Relaxed structures: MgCu2O3

In MgCu2O3, one Cu atom in 16 was replaced by Li, Cr or Ag. All runs used one cell of 48 atoms, in which the atoms and the lattice relaxed.

Li substituting for Cu in MgCu2O3 (Pmmn), 1 in 16, relaxed in r2SCAN:
48
Lattice="-4.0131 -0.0168 -6.3438 4.0131 -0.0168 -6.3438 0 -9.3154 -0.0244" pbc="T T T"
Li 0 -6.186 -12.24
Cu 0 -3.211 -12.172
Mg 0 -9.333 -11.526
O 0 -4.679 -11.004
O 0 -7.885 -9.935
O 0 -1.436 -9.875
O -2.004 -6.121 -9.167
O 2.004 -6.121 -9.167
O -2.007 -3.259 -9.154
O 2.007 -3.259 -9.154
Cu 0 -6.172 -9.064
Cu 0 -3.173 -9.05
Mg 0 -9.312 -8.332
O -2.006 -9.323 -7.993
O 2.006 -9.323 -7.993
O 0 -4.672 -7.902
Mg -2 -4.686 -7.56
Mg 2 -4.686 -7.56
Cu -2.05 -7.789 -6.876
Cu 2.05 -7.789 -6.876
Cu -2.002 -1.538 -6.853
Cu 2.002 -1.538 -6.853
O 0 -7.872 -6.731
O 0 -1.419 -6.697
O -1.881 -6.106 -6.008
O 1.881 -6.106 -6.008
O -2.048 -3.248 -5.986
O 2.048 -3.248 -5.986
Cu 0 -6.159 -5.864
Cu 0 -3.123 -5.829
Mg 0 -9.314 -5.158
O -2.006 -0.016 -4.802
O 2.006 -0.016 -4.802
O 0 -4.664 -4.723
Mg -2.033 -4.692 -4.409
Mg 2.033 -4.692 -4.409
Cu -2.008 -7.802 -3.713
Cu 2.008 -7.802 -3.713
Cu -2.006 -1.532 -3.674
Cu 2.006 -1.532 -3.674
O 0 -7.898 -3.566
O 0 -1.458 -3.531
Cu 0 -3.183 -2.658
Cu 0 -6.218 -2.644
Mg 0 -9.318 -1.968
O 0 -4.717 -1.501
O 0 -7.904 -0.403
O 0 -1.47 -0.374

Li substituting for Cu in MgCu2O3 (Pmmn), 1 in 16, relaxed in PBEsol:
48
Lattice="-4.0121 -0.0185 -6.3642 4.0121 -0.0185 -6.3642 0 -9.2968 -0.0272" pbc="T T T"
Li 0 -6.218 -12.231
Cu 0 -3.212 -12.214
Mg 0 -9.329 -11.574
O 0 -4.678 -11.053
O 0 -7.86 -9.979
O 0 -1.435 -9.904
O -2.003 -6.115 -9.202
O 2.003 -6.115 -9.202
O -2.007 -3.251 -9.189
O 2.007 -3.251 -9.189
Cu 0 -6.163 -9.095
Cu 0 -3.165 -9.084
Mg 0 -9.29 -8.371
O -2.003 -9.305 -8
O 2.003 -9.305 -8
O 0 -4.665 -7.95
Mg -2 -4.676 -7.582
Mg 2 -4.676 -7.582
Cu -2.051 -7.771 -6.902
Cu 2.051 -7.771 -6.902
Cu -1.999 -1.541 -6.879
Cu 1.999 -1.541 -6.879
O 0 -7.854 -6.757
O 0 -1.419 -6.716
O -1.88 -6.099 -6.031
O 1.88 -6.099 -6.031
O -2.054 -3.241 -6.011
O 2.054 -3.241 -6.011
Cu 0 -6.145 -5.889
Cu 0 -3.105 -5.843
Mg 0 -9.292 -5.184
O 0 -4.644 -4.761
O -2.005 -0.016 -4.796
O 2.005 -0.016 -4.796
Mg -2.03 -4.68 -4.419
Mg 2.03 -4.68 -4.419
Cu -2.006 -7.783 -3.729
Cu 2.006 -7.783 -3.729
Cu -2.006 -1.533 -3.687
Cu 2.006 -1.533 -3.687
O 0 -7.882 -3.573
O 0 -1.461 -3.54
Cu 0 -6.212 -2.653
Cu 0 -3.174 -2.669
Mg 0 -9.301 -1.981
O 0 -4.705 -1.535
O 0 -7.897 -0.403
O 0 -1.478 -0.376

Cr substituting for Cu in MgCu2O3 (Pmmn), 1 in 16, spin-polarized, relaxed in PBEsol (doubtful):
48
Lattice="-4.0364 -0.0205 -6.4107 4.0364 -0.0205 -6.4107 0 -9.3408 -0.0306" pbc="T T T"
Cu 0 -3.234 -12.327
Cr 0 -6.39 -12.136
Mg 0 -0.1 -11.63
O 0 -4.739 -11.179
O 0 -7.447 -10.623
O 0 -1.379 -9.921
O -1.972 -6.097 -9.301
O 1.972 -6.097 -9.301
O -2.021 -3.245 -9.258
O 2.021 -3.245 -9.258
Cu 0 -6.122 -9.168
Cu 0 -3.134 -9.078
Mg 0 -0.172 -8.226
O -1.999 -0.067 -8.032
O 1.999 -0.067 -8.032
O 0 -4.673 -7.94
Mg -2.024 -4.679 -7.67
Mg 2.024 -4.679 -7.67
Cu -2.015 -7.842 -6.998
Cu 2.015 -7.842 -6.998
Cu -2.022 -1.573 -6.873
Cu 2.022 -1.573 -6.873
O 0 -7.963 -6.808
O 0 -1.501 -6.688
O -2.261 -6.118 -6.168
O 2.261 -6.118 -6.168
O -2.014 -3.3 -6.051
O 2.014 -3.3 -6.051
Cu 0 -3.248 -5.91
Cu 0 -6.342 -5.839
Mg 0 -0.04 -5.142
O -2.029 -9.327 -4.847
O 2.029 -9.327 -4.847
O 0 -4.784 -4.795
Mg -1.993 -4.629 -4.427
Mg 1.993 -4.629 -4.427
Cu -1.971 -7.75 -3.81
Cu 1.971 -7.75 -3.81
Cu -2.019 -1.492 -3.671
Cu 2.019 -1.492 -3.671
O 0 -7.957 -3.523
O 0 -1.45 -3.543
Cu 0 -6.227 -2.699
Cu 0 -3.156 -2.682
Mg 0 -0.045 -1.959
O 0 -4.701 -1.574
O 0 -7.967 -0.436
O 0 -1.474 -0.347

Ag substituting for Cu in MgCu2O3 (Pmmn), 1 in 16, relaxed in r2SCAN:
48
Lattice="-4.0439 -0.0038 -6.3694 4.0439 -0.0038 -6.3694 0 -9.4022 -0.0055" pbc="T T T"
Cu 0 -3.162 -12.227
Ag 0 -6.304 -12.091
Mg 0 -0.053 -11.519
O 0 -4.513 -10.934
O 0 -7.975 -9.893
O 0 -1.432 -9.906
O -2.017 -6.143 -9.215
O 2.017 -6.143 -9.215
O -2.076 -3.25 -9.19
O 2.076 -3.25 -9.19
Cu 0 -6.233 -9.054
Cu 0 -3.171 -9.081
Mg 0 -0.01 -8.328
O -2.011 -0.024 -8.007
O 2.011 -0.024 -8.007
O 0 -4.69 -7.941
Mg -2.017 -4.701 -7.611
Mg 2.017 -4.701 -7.611
Cu -2.032 -7.894 -6.886
Cu 2.032 -7.894 -6.886
Cu -2.015 -1.547 -6.884
Cu 2.015 -1.547 -6.884
O 0 -7.947 -6.741
O 0 -1.425 -6.716
O -1.849 -6.142 -6.043
O 1.849 -6.142 -6.043
O -2.05 -3.265 -6.022
O 2.05 -3.265 -6.022
Cu 0 -6.203 -5.909
Cu 0 -3.151 -5.887
Mg 0 -9.395 -5.148
O -2.023 -9.403 -4.809
O 2.023 -9.403 -4.809
O 0 -4.689 -4.78
Mg -2.005 -4.664 -4.403
Mg 2.005 -4.664 -4.403
Cu -2.023 -7.875 -3.683
Cu 2.023 -7.875 -3.683
Cu -2.026 -1.527 -3.679
Cu 2.026 -1.527 -3.679
O 0 -1.451 -3.553
O 0 -7.966 -3.548
Cu 0 -6.25 -2.687
Cu 0 -3.169 -2.682
Mg 0 -0.037 -1.976
O 0 -4.709 -1.588
O 0 -8.135 -0.406
O 0 -1.491 -0.4

Ag substituting for Cu in MgCu2O3 (Pmmn), 1 in 16, relaxed in PBEsol:
48
Lattice="-4.0411 -0.0026 -6.3891 4.0411 -0.0026 -6.3891 0 -9.3787 -0.0038" pbc="T T T"
Cu 0 -3.146 -12.264
Ag 0 -6.286 -12.133
Mg 0 -0.053 -11.558
O 0 -4.512 -10.995
O 0 -7.952 -9.921
O 0 -1.433 -9.932
O -2.021 -6.13 -9.246
O 2.021 -6.13 -9.246
O -2.069 -3.238 -9.222
O 2.069 -3.238 -9.222
Cu 0 -6.224 -9.081
Cu 0 -3.161 -9.109
Mg 0 -0.01 -8.357
O 0 -4.681 -7.99
O -2.011 -0.021 -8.009
O 2.011 -0.021 -8.009
Mg -2.015 -4.688 -7.629
Mg 2.015 -4.688 -7.629
Cu -2.029 -7.868 -6.906
Cu 2.029 -7.868 -6.906
Cu -2.015 -1.545 -6.906
Cu 2.015 -1.545 -6.906
O 0 -7.928 -6.759
O 0 -1.428 -6.735
O -1.86 -6.13 -6.063
O 1.86 -6.13 -6.063
O -2.037 -3.252 -6.043
O 2.037 -3.252 -6.043
Cu 0 -6.192 -5.922
Cu 0 -3.14 -5.901
Mg 0 -9.37 -5.168
O -2.021 -9.379 -4.799
O 2.021 -9.379 -4.799
O 0 -4.671 -4.811
Mg -2.003 -4.654 -4.411
Mg 2.003 -4.654 -4.411
Cu -2.023 -7.85 -3.695
Cu 2.023 -7.85 -3.695
Cu -2.024 -1.526 -3.69
Cu 2.024 -1.526 -3.69
O 0 -7.94 -3.554
O 0 -1.448 -3.561
Cu 0 -6.234 -2.694
Cu 0 -3.157 -2.69
Mg 0 -0.032 -1.987
O 0 -4.697 -1.609
O 0 -8.101 -0.398
O 0 -1.484 -0.396
